Relaxed structures: In4N3P

The N and P atoms of In4N3P were arranged in different patterns on the sites that they share. All patterns used one cell of 16 atoms with 8 of these sites, and the atoms and the lattice relaxed.

In4N3P (Pm), relaxed in r2SCAN (VASP):
{"group": "Pm", "cell": {"a": 6.015, "b": 3.685, "c": 6.438, "beta": 90.46}, "sites": [["In", "1a", 0.0186, 0, 0.3645], ["In", "1a", 0.5152, 0, 0.6688], ["In", "1b", 0.0192, 0.5, 0.8024], ["In", "1b", 0.4539, 0.5, 0.167], ["N", "1a", 0.3776, 0, 0.3461], ["N", "1a", 0.8822, 0, 0.6699], ["N", "1b", 0.3837, 0.5, 0.8231], ["P", "1b", 0.8696, 0.5, 0.1582]]}

In4N3P (Pm), relaxed in PBEsol (VASP):
{"group": "Pm", "cell": {"a": 5.997, "b": 3.669, "c": 6.413, "beta": 90.56}, "sites": [["In", "1a", 0.0188, 0, 0.3651], ["In", "1a", 0.5157, 0, 0.669], ["In", "1b", 0.02, 0.5, 0.8022], ["In", "1b", 0.4527, 0.5, 0.1669], ["N", "1a", 0.3778, 0, 0.3462], ["N", "1a", 0.8821, 0, 0.6704], ["N", "1b", 0.3841, 0.5, 0.8227], ["P", "1b", 0.8687, 0.5, 0.1576]]}

In4N3P (Pm), relaxed in MS0 (VASP):
{"group": "Pm", "cell": {"a": 6.029, "b": 3.694, "c": 6.449, "beta": 90.49}, "sites": [["In", "1a", 0.0192, 0, 0.3649], ["In", "1a", 0.515, 0, 0.6687], ["In", "1b", 0.0202, 0.5, 0.802], ["In", "1b", 0.4527, 0.5, 0.1673], ["N", "1a", 0.3778, 0, 0.3459], ["N", "1a", 0.882, 0, 0.6702], ["N", "1b", 0.3841, 0.5, 0.8228], ["P", "1b", 0.8691, 0.5, 0.1582]]}

In4N3P (Cm), relaxed in r2SCAN (VASP):
{"group": "Cm", "cell": {"a": 12.012, "b": 7.387, "c": 8.788, "beta": 132.94}, "sites": [["In", "2a", 0.3048, 0, 0.661], ["In", "2a", 0.3637, 0.5, 0.7014], ["In", "2a", 0.396, 0, 0.3065], ["In", "2a", 0.4082, 0.5, 0.3281], ["In", "4b", 0.0826, 0.229, 0.1521], ["In", "4b", 0.183, 0.2384, 0.848], ["N", "2a", 0.0377, 0, 0.6743], ["N", "2a", 0.0919, 0, 0.3238], ["N", "4b", 0.2692, 0.2479, 0.1602], ["N", "4b", 0.3591, 0.2532, 0.8385], ["P", "2a", 0.0122, 0.5, 0.667], ["P", "2a", 0.1178, 0.5, 0.3399]]}

In4N3P (Cm), relaxed in PBEsol (VASP):
{"group": "Cm", "cell": {"a": 11.972, "b": 7.359, "c": 8.754, "beta": 132.91}, "sites": [["In", "2a", 0.3044, 0, 0.6607], ["In", "2a", 0.3645, 0.5, 0.7023], ["In", "2a", 0.3957, 0, 0.3057], ["In", "2a", 0.4079, 0.5, 0.3283], ["In", "4b", 0.0826, 0.2289, 0.1522], ["In", "4b", 0.1831, 0.2385, 0.8479], ["N", "2a", 0.0377, 0, 0.6742], ["N", "2a", 0.0915, 0, 0.3239], ["N", "4b", 0.2691, 0.2483, 0.1601], ["N", "4b", 0.3592, 0.2531, 0.8386], ["P", "2a", 0.0118, 0.5, 0.6665], ["P", "2a", 0.1185, 0.5, 0.3409]]}

In4N3P (Cm), relaxed in MS0 (VASP):
{"group": "Cm", "cell": {"a": 12.046, "b": 7.406, "c": 8.809, "beta": 132.98}, "sites": [["In", "2a", 0.3044, 0, 0.6604], ["In", "2a", 0.364, 0.5, 0.7018], ["In", "2a", 0.3959, 0, 0.3064], ["In", "2a", 0.4087, 0.5, 0.3292], ["In", "4b", 0.0821, 0.2281, 0.151], ["In", "4b", 0.1838, 0.2378, 0.8492], ["N", "2a", 0.0376, 0, 0.6748], ["N", "2a", 0.0915, 0, 0.3235], ["N", "4b", 0.2694, 0.2483, 0.161], ["N", "4b", 0.3586, 0.2531, 0.8375], ["P", "2a", 0.0128, 0.5, 0.6677], ["P", "2a", 0.1175, 0.5, 0.3389]]}

In4N3P (Cc), relaxed in r2SCAN (VASP):
{"group": "Cc", "cell": {"a": 7.355, "b": 12.898, "c": 7.019, "beta": 121.27}, "sites": [["In", "4a", 0.0871, 0.0499, 0.9595], ["In", "4a", 0.1444, 0.4518, 0.5081], ["In", "4a", 0.3691, 0.2893, 0.9986], ["In", "4a", 0.4005, 0.2238, 0.5386], ["N", "4a", 0.0536, 0.2115, 0.8648], ["N", "4a", 0.081, 0.2894, 0.4042], ["N", "4a", 0.311, 0.455, 0.877], ["P", "4a", 0.3133, 0.0508, 0.3692]]}

In4N3P (Cc), relaxed in PBEsol (VASP):
{"group": "Cc", "cell": {"a": 7.323, "b": 12.851, "c": 6.991, "beta": 121.19}, "sites": [["In", "4a", 0.0866, 0.0496, 0.9582], ["In", "4a", 0.1441, 0.4518, 0.5082], ["In", "4a", 0.3689, 0.2892, 0.9989], ["In", "4a", 0.4016, 0.2243, 0.5401], ["N", "4a", 0.0536, 0.2115, 0.8647], ["N", "4a", 0.0814, 0.2893, 0.405], ["N", "4a", 0.3104, 0.4548, 0.8769], ["P", "4a", 0.3132, 0.0516, 0.3681]]}

In4N3P (Cc), relaxed in MS0 (VASP):
{"group": "Cc", "cell": {"a": 7.373, "b": 12.92, "c": 7.041, "beta": 121.25}, "sites": [["In", "4a", 0.0858, 0.0518, 0.9602], ["In", "4a", 0.145, 0.4521, 0.5086], ["In", "4a", 0.3705, 0.2897, 0.998], ["In", "4a", 0.4006, 0.2231, 0.5387], ["N", "4a", 0.054, 0.2132, 0.8642], ["N", "4a", 0.0817, 0.2894, 0.404], ["N", "4a", 0.3109, 0.4554, 0.8765], ["P", "4a", 0.3116, 0.0497, 0.3697]]}
